Crystal record: Ag2Ni2OF6 (Fd-3m)

The starting structure is that of Hg2Zn2OF6 (Fd-3m), with Zn replaced by Ni, and Hg replaced by Ag.

Method
VASP relaxed the atoms and the lattice in PBE+U, with PBE PAW potentials (O, F, Ni_pv, Ag), a 520 eV cutoff, Gaussian smearing of 0.05 eV, U = 6.2 eV on Ni d and 4×4×4 k-points along the computed cell's own vectors. r2SCAN was run once at that geometry, with no U, from the same starting spins. The spins are collinear and spin–orbit coupling is left out, so no moment has an orbital part. An atom's moment is the part within a sphere round it, so the atoms' moments needn't add up to the cell's. In a test, such moments on V to Ni lay typically 0.2 to 0.4 μB from measured ordered moments. In a test, a search of spin orders like the one below ended with antiparallel spins for three in four known antiferromagnets, and with parallel ones for seven in eight ferromagnets.

Computing times, on virtual CPUs of a shared server
Method | k-points | Work | Runs | Total CPU time
PBE+U (VASP) | 4×4×4 | 1 cell of 22 atoms, relaxed | 14 | 15 h
r2SCAN (VASP) | 4×4×4 | 1 cell of 22 atoms, fixed geometry | 1 | 2.9 h
A total includes any relaxation, mostly from another method's geometry, and further runs for band edges, spin states, other properties or references, whose cells and meshes can differ.

In a metal, r2SCAN tends to overstate moments. The PBE+U formation energy is against the pure elements, each relaxed by the same method but with no U on Ni. It includes the fitted corrections of Wang et al. (2021) that the Materials Project uses: −0.687 eV for each O, −0.462 eV for each F and −2.541 eV for each Ni. In a test on known compounds, such values lay typically 0.05 eV per atom from measured enthalpies, and over 0.18 in one case of ten. It doesn't show whether the crystal is stable against other compounds.

Results
Property | Method and value
Net spin moment of the 22-atom cell | PBE+U gives 0.01 μB, r2SCAN gives 0.01 μB
Formation energy | PBE+U gives −1.753 eV/atom
Volume | PBE+U gives 12.41 Å³ per atom

In PBE+U the state given has antiparallel spins that cancel, and no gap or one of under 0.1 eV. Its spins started with sizes of 1 μB on Ni. The crystal was first relaxed from a start with parallel spins, and two other patterns of signs were then tried at that geometry. The lower lay 8 meV per atom of Ni below the first state, so it was relaxed in its turn and is the one given. The first had parallel spins, with a net moment of 8.62 μB for this cell. So small a difference leaves the true order open. The relaxation kept the symmetry of the atoms and their starting spins. Any distortions of under 0.02 Å were then averaged out.

Structure
The crystal is cubic (Fd-3m). Its 22-atom cell in extended XYZ format, in Å:
22
Lattice="0 5.1487 5.1487 5.1487 0 5.1487 5.1487 5.1487 0" pbc="T T T"
O 2.574 2.574 2.574
O 0 0 0
F 7.723 5.626 7.723
F 5.149 3.051 5.149
F 7.723 7.723 5.626
F 5.626 7.723 7.723
F 9.82 7.723 7.723
F 7.723 7.723 9.82
F 7.723 9.82 7.723
F 3.051 5.149 5.149
F 7.246 5.149 5.149
F 5.149 7.246 5.149
F 5.149 5.149 3.051
F 5.149 5.149 7.246
Ni 3.862 3.862 6.436
Ni 3.862 6.436 3.862
Ni 6.436 3.862 3.862
Ni 6.436 6.436 6.436
Ag 3.862 3.862 1.287
Ag 3.862 1.287 3.862
Ag 1.287 3.862 3.862
Ag 1.287 1.287 1.287

Spin moments in μB, in the same order of atoms:
PBE+U: 0.00 0.00 0.00 0.00 0.00 −0.05 0.05 0.00 0.00 0.05 −0.05 0.00 0.00 0.00 1.83 1.83 −1.83 −1.83 −0.04 −0.04 0.05 0.05
r2SCAN: 0.00 0.00 0.00 0.00 0.00 −0.08 0.08 0.00 0.00 0.08 −0.08 0.00 0.00 0.00 1.78 1.78 −1.78 −1.78 0.04 0.04 −0.04 −0.04